Relaxed structures: RbAlF4

In RbAlF4, one Al atom in 4 was replaced by Zn or Cd. All runs used one cell of 24 atoms, in which the atoms and the lattice relaxed.

RbAlF4 (P4/mbm), relaxed in PBE (VASP):
{"group": "P4/mbm", "cell": {"a": 5.215, "c": 6.415}, "sites": [["Al", "2a", 0, 0, 0], ["F", "4e", 0, 0, 0.2783], ["F", "4g", 0.2152, 0.7152, 0], ["Rb", "2c", 0, 0.5, 0.5]]}

RbAlF4 (P4/mbm), relaxed in LDA (SIESTA):
{"group": "P4/mbm", "cell": {"a": 5.017, "c": 6.125}, "sites": [["Al", "2a", 0, 0, 0], ["F", "4e", 0, 0, 0.2881], ["F", "4g", 0.1937, 0.6937, 0], ["Rb", "2c", 0, 0.5, 0.5]]}

Zn substituting for Al in RbAlF4 (P4/mbm), 1 in 4, spin-polarized, relaxed in PBE (VASP):
{"group": "I4/m", "cell": {"a": 7.489, "c": 12.725}, "sites": [["Al", "2b", 0, 0, 0.5], ["Al", "4c", 0, 0.5, 0], ["F", "4e", 0, 0, 0.149], ["F", "4e", 0, 0, 0.3596], ["F", "8g", 0, 0.5, 0.1405], ["F", "8h", 0.0423, 0.7518, 0.5], ["F", "8h", 0.0511, 0.7378, 0], ["Rb", "8f", 0.25, 0.25, 0.25], ["Zn", "2a", 0, 0, 0]]}

Zn substituting for Al in RbAlF4 (P4/mbm), 1 in 4, spin-polarized, relaxed in LDA (SIESTA):
{"group": "I4/m", "cell": {"a": 7.188, "c": 12.115}, "sites": [["Al", "2b", 0, 0, 0.5], ["Al", "4c", 0, 0.5, 0], ["F", "4e", 0, 0, 0.1531], ["F", "4e", 0, 0, 0.3539], ["F", "8g", 0, 0.5, 0.1456], ["F", "8h", 0.0586, 0.7513, 0.5], ["F", "8h", 0.0722, 0.7393, 0], ["Rb", "8f", 0.25, 0.25, 0.25], ["Zn", "2a", 0, 0, 0]]}

Cd substituting for Al in RbAlF4 (P4/mbm), 1 in 4, spin-polarized, relaxed in PBE (VASP):
24
Lattice="-5.4566 5.3828 0.0067 -5.46 -5.3862 0.0116 5.4473 -0.0012 6.4177" pbc="T T T"
Al -5.457 0.028 0.033
Al -2.714 2.69 0.018
Al -5.45 5.362 0.029
F -4.085 1.39 0.184
F -4.025 4.048 0.205
F -4.31 -4.138 0.647
F -4.261 -1.183 0.667
F -0.427 -0.322 1.727
F -5.912 0.323 1.734
F -2.462 2.674 1.778
F -2.482 -2.693 2.067
Rb -2.903 5.303 2.975
Rb -2.821 0.083 3.063
Rb -0.012 2.745 3.341
Rb -0.208 -2.709 3.487
F -3.068 2.714 4.363
F -2.936 -2.68 4.686
F 0.457 -0.254 4.754
F -4.992 0.244 4.76
F -1.223 1.215 5.81
F -1.157 4.115 5.822
F -1.4 -4.064 6.279
F -1.353 -1.374 6.297
Cd 2.695 -2.681 6.42
